Orthorhombic RuIrCo2Zn12 from first principles

This crystal was derived from IrCoZn6 (Pmm2) by replacing 50% of the Ir by Ru in an ordered pattern.

Our DFT code relaxed the cell in r2SCAN, with our DFT code's soft PAW datasets, plane waves to 500 eV, Gaussian smearing of 0.1 eV. A copy was also relaxed with the hybrid HSE06 (our DFT code) and the machine-learned potential MACE-MPA-0.

Computing times, on virtual CPUs of a shared Intel Xeon server
Method | k-points | One run
r2SCAN (our DFT code) | 6×6×6 | 3.2 min on 2 CPUs
r2SCAN (VASP) | 6×6×6 | not given
r2SCAN (our DFT code, second run) | 6×6×6 | 2.6 min on 1 CPU
HSE06 (our DFT code) | 6×6×6 | 2.4 min on 12 CPUs
MACE-MPA-0 | n/a | under 1 s on 1 CPU
One run is the wall time to compute the 16-atom cell from scratch, at fixed geometry with those k-points, plus any analysis of its bands, orbitals and charges, which differs between methods.

The properties listed below are for a state with no moment on Co. HSE06 tends to make a metal's bands too wide and its moments too large, so a GGA is often nearer to measurement. The density of states is a broadened average over interpolated bands, and can be 20% or more from the value at the Fermi level itself. The k-mesh alone can make changes of about 3% in the density of states, so its trend here is hardly resolved.

data_RuIrCo2Zn12
_symmetry_space_group_name_H-M 'Fmm2'
_symmetry_Int_Tables_number 42
_cell_length_a 8.395
_cell_length_b 10.434
_cell_length_c 9.529
_cell_angle_alpha 90
_cell_angle_beta 90
_cell_angle_gamma 90
loop_
_atom_site_label
_atom_site_fract_x
_atom_site_fract_y
_atom_site_fract_z
Co1 0.25 0.25 0.4969
Zn1 0.2491 0 0.4945
Zn2 0 0.2499 0.3488
Zn3 0.2514 0.1292 0.2459
Zn4 0 0.374 0.0871
Zn5 0 0.1256 0.0852
Ru1 0 0 0.8371
Ir1 0 0 0.3336

At 0 K, MACE-MPA-0 finds no imaginary vibration at the zone centre.

Property | Method and value
Formation energy (eV/atom) | r2SCAN gives −0.077, HSE06 gives −0.014, MACE-MPA-0 gives −0.092
Volume per atom (Å³) | r2SCAN gives 13.04, HSE06 gives 13.34, MACE-MPA-0 gives 13.54
Bulk modulus (GPa) | MACE-MPA-0 gives 115
Density of states within 0.4 eV of E_F (states/eV per atom) | r2SCAN gives 0.42, HSE06 gives 0.33

It has no band gap in r2SCAN. It has none in HSE06 either.